Crystal record: TaMoS4 (Pmmn)

The starting structure is that of MoS2 (P6_3/mmc), with 1/2 of the Mo replaced by Ta in one ordered arrangement.

Method
PBE+D3(BJ): plane-wave DFT (VASP), gave the structure
r2SCAN+rVV10: meta-GGA DFT (VASP), relaxed for itself

Computing times, on virtual CPUs of a shared server
Method | k-points | One run
PBE+D3(BJ) (VASP) | 10×3×6 | 3.2 min on 2 CPUs
r2SCAN+rVV10 (VASP) | 10×3×6 | 2.9 min on 16 CPUs
One run is the wall time to compute the 12-atom cell from scratch, at fixed geometry with those k-points, plus any analysis of its bands, orbitals and charges, which differs between methods.

The density of states is a broadened average over interpolated bands, and can be 20% or more from the value at the Fermi level itself. The orbitals' densities at the program's own Fermi level add up to more than the PBE+D3(BJ) density of states. Two such values in three are over 10% too low, and some by half. The formation energy's elemental references include the S8 molecule. The k-mesh alone can make changes of about 3% in the density of states, so its trend here is hardly resolved.

Structure
The crystal is orthorhombic (Pmmn). Its primitive cell in fractional coordinates:
a, b, c = 3.234, 11.944, 5.606 Å; α, β, γ = 90°, 90°, 90°
S 0.5 0.3706 0.5799
S 0 0.1294 0.4201
S 0.5 0.6294 0.5799
S 0 0.8706 0.4201
S 0 0.3688 0.0887
S 0.5 0.1312 0.9113
S 0 0.6312 0.0887
S 0.5 0.8688 0.9113
Mo 0.5 0 0.5832
Mo 0 0.5 0.4168
Ta 0 0 0.0795
Ta 0.5 0.5 0.9205

Properties
Method | Formation energy (eV/atom) | Volume per atom (Å³) | Density of states within 0.4 eV of E_F (states/eV per atom)
PBE+D3(BJ) | −1.078 | 18.04 | 0.42
r2SCAN+rVV10 | −1.151 | 18.84 | 0.38

It has no band gap in PBE+D3(BJ), and the states at the Fermi level are mainly Mo d, Ta d and S p.

Experiment
A sample of this composition has been made, with a cell that fits P63/mmc (Hotje et al., 2005).

Stability
At 0 K, local-orbital LDA in the program SIESTA finds no imaginary vibration at the zone centre.